Relaxed structures: Cd2Hg2S3Se

In Cd2Hg2S3Se, one Hg atom in 8 (next to 3 S and 1 Se) was replaced by Al, In or Sb. All runs used one cell of 32 atoms, in which the atoms and the lattice relaxed.

Al substituting for Hg (next to 3 S and 1 Se) in Cd2Hg2S3Se (R3m), 1 in 8, relaxed in PBE:
{"group": "R3m", "cell": {"a": 8.513, "c": 41.539}, "sites": [["Al", "3a", 0, 0, 0.7536], ["Cd", "3a", 0, 0, 0.5032], ["Cd", "3a", 0, 0, 0.9961], ["Cd", "9b", 0.005, 0.5025, 0.5003], ["Cd", "9b", 0.1679, 0.3359, 0.3317], ["Hg", "3a", 0, 0, 0.2483], ["Hg", "9b", 0.0016, 0.5008, 0.2498], ["Hg", "9b", 0.1715, 0.343, 0.0848], ["S", "3a", 0, 0, 0.1842], ["S", "3a", 0, 0, 0.4413], ["S", "3a", 0, 0, 0.9353], ["S", "9b", 0.0324, 0.5162, 0.4371], ["S", "9b", 0.1668, 0.3337, 0.2702], ["S", "9b", 0.1672, 0.3344, 0.5203], ["Se", "3a", 0, 0, 0.6938], ["Se", "9b", 0.0026, 0.5013, 0.6873]]}

In substituting for Hg (next to 3 S and 1 Se) in Cd2Hg2S3Se (R3m), 1 in 8, relaxed in PBE:
{"group": "R3m", "cell": {"a": 8.557, "c": 41.745}, "sites": [["Cd", "3a", 0, 0, 0.5024], ["Cd", "3a", 0, 0, 0.9966], ["Cd", "9b", 0.0016, 0.5008, 0.5017], ["Cd", "9b", 0.003, 0.5015, 0.9972], ["Hg", "3a", 0, 0, 0.2491], ["Hg", "9b", 0.0003, 0.5001, 0.2496], ["Hg", "9b", 0.1704, 0.3407, 0.085], ["In", "3a", 0, 0, 0.7529], ["S", "3a", 0, 0, 0.1859], ["S", "3a", 0, 0, 0.4404], ["S", "3a", 0, 0, 0.9356], ["S", "9b", 0.0065, 0.5033, 0.4389], ["S", "9b", 0.1668, 0.3336, 0.5202], ["S", "9b", 0.1668, 0.3337, 0.2694], ["Se", "3a", 0, 0, 0.6889], ["Se", "9b", 0.0015, 0.5008, 0.6873]]}

Sb substituting for Hg (next to 3 S and 1 Se) in Cd2Hg2S3Se (R3m), 1 in 8, relaxed in PBE:
{"group": "R3m", "cell": {"a": 8.566, "c": 42.19}, "sites": [["Cd", "3a", 0, 0, 0.5026], ["Cd", "3a", 0, 0, 0.9968], ["Cd", "9b", 0.0012, 0.5006, 0.503], ["Cd", "9b", 0.0047, 0.5023, 0.9958], ["Hg", "3a", 0, 0, 0.2491], ["Hg", "9b", 0.1673, 0.3345, 0.5831], ["Hg", "9b", 0.1723, 0.3446, 0.084], ["S", "3a", 0, 0, 0.1867], ["S", "3a", 0, 0, 0.441], ["S", "3a", 0, 0, 0.9362], ["S", "9b", 0.0002, 0.5001, 0.1874], ["S", "9b", 0.0009, 0.5005, 0.9354], ["S", "9b", 0.1689, 0.3377, 0.7741], ["Sb", "3a", 0, 0, 0.7535], ["Se", "3a", 0, 0, 0.6843], ["Se", "9b", 0.0004, 0.5002, 0.687]]}
